Computed properties of Ti2TaS5Se (P3m1)

This crystal was modelled from Hf2TaS5Se (P3m1; itself made from HfS2 by substitution) by replacing Hf by Ti.

rVV10: plane-wave DFT (our DFT code), gave the structure
HSE06+D3(BJ): hybrid DFT (our DFT code), relaxed for itself
r2SCAN+D3(BJ): meta-GGA DFT (our DFT code), relaxed for itself

Computing times, on virtual CPUs of a shared AMD EPYC server
Method | k-points | One run
rVV10 (our DFT code) | 11×11×2 | 29 s on 1 CPU
TM (VASP) | 11×11×2 | not given
r2SCAN+D3(BJ) (our DFT code) | 11×11×2 | 32 s on 1 CPU
HSE06+D3(BJ) (our DFT code) | 10×10×2 | 62 s on 4 CPUs
One run is the wall time to compute the 9-atom cell from scratch, at fixed geometry with those k-points, plus any analysis of its bands, orbitals and charges, which differs between methods.

The formation energy's elemental references include the S8 molecule. HSE06+D3(BJ) (our DFT code): In tests on layered crystals, this functional made a layer's own lattice about 1% too small, and put the layers about 3% too close. HSE06+D3(BJ) tends to make a metal's bands too wide and its moments too large, so a GGA is often nearer to measurement. The density of states is a broadened average over interpolated bands, and can be 20% or more from the value at the Fermi level itself. The geometry comes from the rVV10 functional, which tends to make lattice constants too large, by up to about 3%.

The crystal is trigonal (P3m1). Its primitive cell in fractional coordinates:
a, b, c = 3.45, 3.45, 17.54 Å; α, β, γ = 90°, 90°, 120°
S 0 0 0.2472
S 0.6667 0.3333 0.0833
S 0.6667 0.3333 0.4093
S 0 0 0.9213
S 0.6667 0.3333 0.7591
Se 0 0 0.5757
Ti 0.3333 0.6667 0.0027
Ti 0.3333 0.6667 0.3276
Ta 0.3333 0.6667 0.6736

Formation energy (eV/atom): rVV10 gives −1.277, HSE06+D3(BJ) gives −1.421, r2SCAN+D3(BJ) gives −1.427
Volume per atom (Å³): rVV10 gives 20.09, HSE06+D3(BJ) gives 18.22, r2SCAN+D3(BJ) gives 19.52
Bulk modulus (GPa): rVV10 gives 45, r2SCAN+D3(BJ) gives 46
Density of states at E_F (states/eV per atom): rVV10 gives 0.37, HSE06+D3(BJ) gives 0.23, r2SCAN+D3(BJ) gives 0.32
Shear modulus (GPa): rVV10 gives 29, r2SCAN+D3(BJ) gives 33
Highest phonon at Γ (cm⁻¹): rVV10 gives 372, r2SCAN+D3(BJ) gives 405

It has no band gap in rVV10, and the states at the Fermi level are mainly Ti d and Ta d. It has none in HSE06+D3(BJ) either.

At 0 K, rVV10 finds no imaginary vibration at the zone centre.